Magnetic moments of TlPbCr2F9 (C2/c)

The starting structure is that of NaPbFe2F9 (C2/c), with Fe replaced by Cr, and Na replaced by Tl.

Method
VASP relaxed the atoms and the lattice in PBE+U, with PBE PAW potentials (F, Cr_pv, Tl_d, Pb_d), a 520 eV cutoff, Gaussian smearing of 0.05 eV, U = 3.7 eV on Cr d and 4×4×3 k-points along the computed cell's own vectors. r2SCAN was run once at that geometry, with no U, from the same starting spins. Its potential for Cr has the 3p shell in the core. The spins are collinear and spin–orbit coupling is left out, so no moment has an orbital part. An atom's moment is the part within a sphere round it, so the atoms' moments needn't add up to the cell's. In a test, such moments on V to Ni lay typically 0.2 to 0.4 μB from measured ordered moments. In a test, a search of spin orders like the one below ended with antiparallel spins for three in four known antiferromagnets, and with parallel ones for seven in eight ferromagnets.

Computing times, on virtual CPUs of a shared server
Method | k-points | Work | Runs | Total CPU time
PBE+U (VASP) | 4×4×3 | 1 cell of 26 atoms, relaxed | 6 | 6.9 h
r2SCAN (VASP) | 4×4×3 | 1 cell of 26 atoms, fixed geometry | 1 | 3.3 h
A total includes any relaxation, mostly from another method's geometry, and further runs for band edges, spin states, other properties or references, whose cells and meshes can differ.

The PBE+U formation energy is against the pure elements, each relaxed by the same method but with no U on Cr. It includes the fitted corrections of Wang et al. (2021) that the Materials Project uses: −0.462 eV for each F and −1.999 eV for each Cr. In a test on known compounds, such values lay typically 0.05 eV per atom from measured enthalpies, and over 0.18 in one case of ten. It doesn't show whether the crystal is stable against other compounds.

Structure
The crystal is monoclinic (C2/c). Its 26-atom cell in extended XYZ format, in Å:
26
Lattice="3.889 -6.3869 -0.0768 3.889 6.3869 -0.0768 -0.6325 0 7.9295" pbc="T T T"
F 4.041 -4.509 3.558
F 3.104 4.509 4.218
F 3.421 -4.509 0.253
F 3.725 4.509 7.523
F 3.731 6.083 1.906
F 3.415 -6.083 5.87
F 5.087 -2.198 2.257
F 2.059 2.198 5.519
F 2.375 -2.198 1.555
F 4.771 2.198 6.221
F 2.855 1.994 3.001
F 4.291 -1.994 4.775
F 4.607 1.994 0.81
F 2.538 -1.994 6.966
F 5.25 -0.409 7.602
F 1.896 0.409 0.174
F 1.58 -0.409 4.139
F 5.566 0.409 3.637
Cr -0.316 0 3.965
Cr 0 0 0
Cr 1.628 3.193 3.926
Cr 1.945 -3.193 -0.038
Tl 1.945 3.193 -0.038
Tl 1.628 -3.193 3.926
Pb 3.731 -0.081 1.906
Pb 3.415 0.081 5.87

Spin moments in μB, in the same order of atoms:
PBE+U: 0.00 0.00 0.00 0.00 0.00 0.00 0.00 0.00 0.00 0.00 0.00 0.00 0.00 0.00 0.00 0.00 0.00 0.00 2.91 −2.91 −2.90 2.90 0.00 0.00 0.00 0.00
r2SCAN: 0.01 0.01 −0.01 −0.01 0.00 0.00 −0.02 −0.02 0.02 0.02 −0.01 −0.01 0.01 0.01 −0.01 −0.01 0.01 0.01 2.86 −2.86 −2.86 2.86 0.00 0.00 0.00 0.00

Results
Net spin moment of the 26-atom cell: PBE+U gives 0.00 μB, r2SCAN gives 0.00 μB
Formation energy: PBE+U gives −2.812 eV/atom
Volume: PBE+U gives 15.13 Å³ per atom

In PBE+U the state given has antiparallel spins that cancel, and a gap at the computed k-points. Its spins started with sizes of 4 μB on Cr. The crystal was first relaxed from a start with parallel spins, and two other patterns of signs were then tried at that geometry. The lower lay 4 meV per atom of Cr below the first state, so it was relaxed in its turn and is the one given. The first had parallel spins, with a net moment of 12.00 μB for this cell. So small a difference leaves the true order open. The relaxation kept the symmetry of the atoms and their starting spins. Any distortions of under 0.02 Å were then averaged out.